Relaxed structures: ThCr2B6

A uniaxial stress strained ThCr2B6 along [001]. Positive strain is tensile. The atoms and the rest of the lattice relaxed, so that the only stress is the imposed one.

ThCr2B6 (Immm), -1% uniaxial strain along [001], relaxed in r2SCAN:
{"group": "Immm", "cell": {"a": 3.11, "b": 6.572, "c": 8.258}, "sites": [["B", "4h", 0, 0.1402, 0.5], ["B", "8l", 0, 0.2361, 0.3034], ["Cr", "4j", 0, 0.5, 0.1549], ["Th", "2a", 0, 0, 0]]}

ThCr2B6 (Immm), -1% uniaxial strain along [001], relaxed in PBEsol:
{"group": "Immm", "cell": {"a": 3.094, "b": 6.519, "c": 8.231}, "sites": [["B", "4h", 0, 0.1404, 0.5], ["B", "8l", 0, 0.2364, 0.3032], ["Cr", "4j", 0, 0.5, 0.1545], ["Th", "2a", 0, 0, 0]]}

ThCr2B6 (Immm), -2% uniaxial strain along [001], relaxed in r2SCAN:
{"group": "Immm", "cell": {"a": 3.114, "b": 6.591, "c": 8.174}, "sites": [["B", "4h", 0, 0.1398, 0.5], ["B", "8l", 0, 0.236, 0.3033], ["Cr", "4j", 0, 0.5, 0.1552], ["Th", "2a", 0, 0, 0]]}

ThCr2B6 (Immm), -2% uniaxial strain along [001], relaxed in PBEsol:
{"group": "Immm", "cell": {"a": 3.099, "b": 6.538, "c": 8.148}, "sites": [["B", "4h", 0, 0.1399, 0.5], ["B", "8l", 0, 0.2363, 0.3031], ["Cr", "4j", 0, 0.5, 0.1548], ["Th", "2a", 0, 0, 0]]}

ThCr2B6 (Immm), -3% uniaxial strain along [001], relaxed in r2SCAN:
{"group": "Immm", "cell": {"a": 3.119, "b": 6.611, "c": 8.091}, "sites": [["B", "4h", 0, 0.1392, 0.5], ["B", "8l", 0, 0.236, 0.3032], ["Cr", "4j", 0, 0.5, 0.1556], ["Th", "2a", 0, 0, 0]]}

ThCr2B6 (Immm), -3% uniaxial strain along [001], relaxed in PBEsol:
{"group": "Immm", "cell": {"a": 3.104, "b": 6.557, "c": 8.064}, "sites": [["B", "4h", 0, 0.1393, 0.5], ["B", "8l", 0, 0.2362, 0.3029], ["Cr", "4j", 0, 0.5, 0.1552], ["Th", "2a", 0, 0, 0]]}

ThCr2B6 (Immm), -3% uniaxial strain along [001], other dimensions held, relaxed in r2SCAN:
{"group": "Immm", "cell": {"a": 3.106, "b": 6.554, "c": 8.091}, "sites": [["B", "4h", 0, 0.1398, 0.5], ["B", "8l", 0, 0.2361, 0.3032], ["Cr", "4j", 0, 0.5, 0.1553], ["Th", "2a", 0, 0, 0]]}

ThCr2B6 (Immm), -3% uniaxial strain along [001], other dimensions held, relaxed in PBEsol:
{"group": "Immm", "cell": {"a": 3.09, "b": 6.501, "c": 8.064}, "sites": [["B", "4h", 0, 0.1399, 0.5], ["B", "8l", 0, 0.2363, 0.3029], ["Cr", "4j", 0, 0.5, 0.1549], ["Th", "2a", 0, 0, 0]]}
